Relaxed structures: Ta4WC5

In Ta4WC5, one C atom in 20 (site 2 of 3) was replaced by B or O. All runs used one cell of 40 atoms, in which the atoms and the lattice relaxed.

Ta4WC5 (R-3m), relaxed in PBE (VASP):
{"group": "R-3m", "cell": {"a": 3.153, "c": 38.608}, "sites": [["C", "3a", 0, 0, 0], ["C", "6c", 0, 0, 0.199], ["C", "6c", 0, 0, 0.4007], ["Ta", "6c", 0, 0, 0.1008], ["Ta", "6c", 0, 0, 0.2998], ["W", "3b", 0, 0, 0.5]]}

B substituting for C (site 2 of 3) in Ta4WC5 (R-3m), 1 in 20, relaxed in PBE (VASP):
{"group": "R-3m", "cell": {"a": 6.315, "c": 38.64}, "sites": [["B", "3a", 0, 0, 0], ["C", "6c", 0, 0, 0.1988], ["C", "6c", 0, 0, 0.4012], ["C", "9e", 0, 0.5, 0], ["C", "18h", 0.0002, 0.5001, 0.8011], ["C", "18h", 0.0005, 0.5003, 0.4009], ["Ta", "6c", 0, 0, 0.1009], ["Ta", "6c", 0, 0, 0.2998], ["Ta", "18h", 0.0007, 0.5003, 0.899], ["Ta", "18h", 0.002, 0.501, 0.2996], ["W", "3b", 0, 0, 0.5], ["W", "9d", 0, 0.5, 0.5]]}

O substituting for C (site 2 of 3) in Ta4WC5 (R-3m), 1 in 20, relaxed in PBE (VASP):
{"group": "R-3m", "cell": {"a": 6.311, "c": 38.62}, "sites": [["C", "6c", 0, 0, 0.1991], ["C", "6c", 0, 0, 0.4021], ["C", "9e", 0, 0.5, 0], ["C", "18h", 0.0002, 0.5001, 0.8011], ["C", "18h", 0.0021, 0.501, 0.5997], ["O", "3a", 0, 0, 0], ["Ta", "6c", 0, 0, 0.1007], ["Ta", "6c", 0, 0, 0.3002], ["Ta", "18h", 0.0007, 0.5003, 0.1006], ["Ta", "18h", 0.0198, 0.5099, 0.2984], ["W", "3b", 0, 0, 0.5], ["W", "9d", 0, 0.5, 0.5]]}
